Relaxed structures: HfGeO4

Biaxial strain was applied to HfGeO4 in the (001) plane. Positive strain is tensile. Indices refer to the conventional cell of the ordered crystal (Cmmm). The atoms and the rest of the lattice relaxed, so that the only stress is the imposed one.

HfGeO4 (Cmmm), -3% biaxial strain in the (001) plane, relaxed in LDA (VASP):
{"group": "Cmmm", "cell": {"a": 6.261, "b": 6.379, "c": 3.09}, "sites": [["Ge", "2c", 0, 0.5, 0.5], ["Hf", "2a", 0, 0, 0], ["O", "4h", 0.2091, 0, 0.5], ["O", "4i", 0, 0.3158, 0]]}

HfGeO4 (Cmmm), -3% biaxial strain in the (001) plane, relaxed in PBE (SIESTA):
{"group": "Cmmm", "cell": {"a": 6.39, "b": 6.53, "c": 3.165}, "sites": [["Ge", "2c", 0, 0.5, 0.5], ["Hf", "2a", 0, 0, 0], ["O", "4h", 0.2063, 0, 0.5], ["O", "4i", 0, 0.3144, 0]]}

HfGeO4 (Cmmm), -1.5% biaxial strain in the (001) plane, relaxed in LDA (VASP):
{"group": "Cmmm", "cell": {"a": 6.358, "b": 6.478, "c": 3.054}, "sites": [["Ge", "2c", 0, 0.5, 0.5], ["Hf", "2a", 0, 0, 0], ["O", "4h", 0.2096, 0, 0.5], ["O", "4i", 0, 0.3153, 0]]}

HfGeO4 (Cmmm), -1.5% biaxial strain in the (001) plane, relaxed in PBE (SIESTA):
{"group": "Cmmm", "cell": {"a": 6.489, "b": 6.631, "c": 3.13}, "sites": [["Ge", "2c", 0, 0.5, 0.5], ["Hf", "2a", 0, 0, 0], ["O", "4h", 0.2064, 0, 0.5], ["O", "4i", 0, 0.3141, 0]]}

HfGeO4 (Cmmm), +1.5% biaxial strain in the (001) plane, relaxed in LDA (VASP):
{"group": "Cmmm", "cell": {"a": 6.551, "b": 6.675, "c": 2.995}, "sites": [["Ge", "2c", 0, 0.5, 0.5], ["Hf", "2a", 0, 0, 0], ["O", "4h", 0.2094, 0, 0.5], ["O", "4i", 0, 0.3153, 0]]}

HfGeO4 (Cmmm), +1.5% biaxial strain in the (001) plane, relaxed in PBE (SIESTA):
{"group": "Cmmm", "cell": {"a": 6.687, "b": 6.833, "c": 3.072}, "sites": [["Ge", "2c", 0, 0.5, 0.5], ["Hf", "2a", 0, 0, 0], ["O", "4h", 0.2055, 0, 0.5], ["O", "4i", 0, 0.3147, 0]]}

HfGeO4 (Cmmm), +3% biaxial strain in the (001) plane, relaxed in LDA (VASP):
{"group": "Cmmm", "cell": {"a": 6.648, "b": 6.773, "c": 2.971}, "sites": [["Ge", "2c", 0, 0.5, 0.5], ["Hf", "2a", 0, 0, 0], ["O", "4h", 0.2086, 0, 0.5], ["O", "4i", 0, 0.316, 0]]}

HfGeO4 (Cmmm), +3% biaxial strain in the (001) plane, relaxed in PBE (GPAW):
{"group": "Cmmm", "cell": {"a": 6.789, "b": 6.923, "c": 3.028}, "sites": [["Ge", "2c", 0, 0.5, 0.5], ["Hf", "2a", 0, 0, 0], ["O", "4h", 0.2074, 0, 0.5], ["O", "4i", 0, 0.3173, 0]]}

HfGeO4 (Cmmm), +3% biaxial strain in the (001) plane, other dimensions held, relaxed in LDA (VASP):
{"group": "Cmmm", "cell": {"a": 6.648, "b": 6.773, "c": 3.023}, "sites": [["Ge", "2c", 0, 0.5, 0.5], ["Hf", "2a", 0, 0, 0], ["O", "4h", 0.2074, 0, 0.5], ["O", "4i", 0, 0.3163, 0]]}

HfGeO4 (Cmmm), +3% biaxial strain in the (001) plane, other dimensions held, relaxed in PBE (SIESTA):
{"group": "Cmmm", "cell": {"a": 6.785, "b": 6.934, "c": 3.098}, "sites": [["Ge", "2c", 0, 0.5, 0.5], ["Hf", "2a", 0, 0, 0], ["O", "4h", 0.2032, 0, 0.5], ["O", "4i", 0, 0.3157, 0]]}
